Relaxed structures: In6N5P

The amount of Sn in In6N5P was varied, by putting it in place of one In atom (site 1 of 6) in cells of 36 and 12 atoms. In each cell the atoms and the lattice relaxed.

Sn substituting for In (site 1 of 6) in In6N5P (P3m1), 5.56% Sn, relaxed in PBEsol (VASP):
{"group": "P31m", "cell": {"a": 6.286, "c": 17.837}, "sites": [["In", "1a", 0, 0, 0.1809], ["In", "1a", 0, 0, 0.493], ["In", "2b", "1/3", "2/3", 0.1805], ["In", "2b", "1/3", "2/3", 0.4945], ["In", "2b", "1/3", "2/3", 0.8066], ["In", "3c", 0, 0.6661, 0.3371], ["In", "3c", 0, 0.6671, 0.0239], ["In", "3c", 0, 0.6677, 0.6515], ["N", "1a", 0, 0, 0.0579], ["N", "1a", 0, 0, 0.3716], ["N", "1a", 0, 0, 0.6955], ["N", "2b", "1/3", "2/3", 0.0576], ["N", "2b", "1/3", "2/3", 0.3728], ["N", "2b", "1/3", "2/3", 0.6871], ["N", "3c", 0, 0.6664, 0.2148], ["N", "3c", 0, 0.6683, 0.5307], ["P", "3c", 0, 0.6617, 0.8782], ["Sn", "1a", 0, 0, 0.8145]]}

Sn substituting for In (site 1 of 6) in In6N5P (P3m1), 16.7% Sn, relaxed in PBEsol (VASP):
12
Lattice="3.6106 0 0 -1.8053 3.1269 0 0 0 18.1035" pbc="T T T"
P 0 2.085 2.153
Sn 1.805 1.042 3.509
N 1.805 1.042 5.66
In 0 2.085 6.374
N 0 2.085 8.531
In 1.805 1.042 9.191
N 1.805 1.042 11.362
In 0 2.085 12
N 0 2.085 14.183
In 1.805 1.042 14.803
N 1.805 1.042 17.005
In 0 2.085 17.607
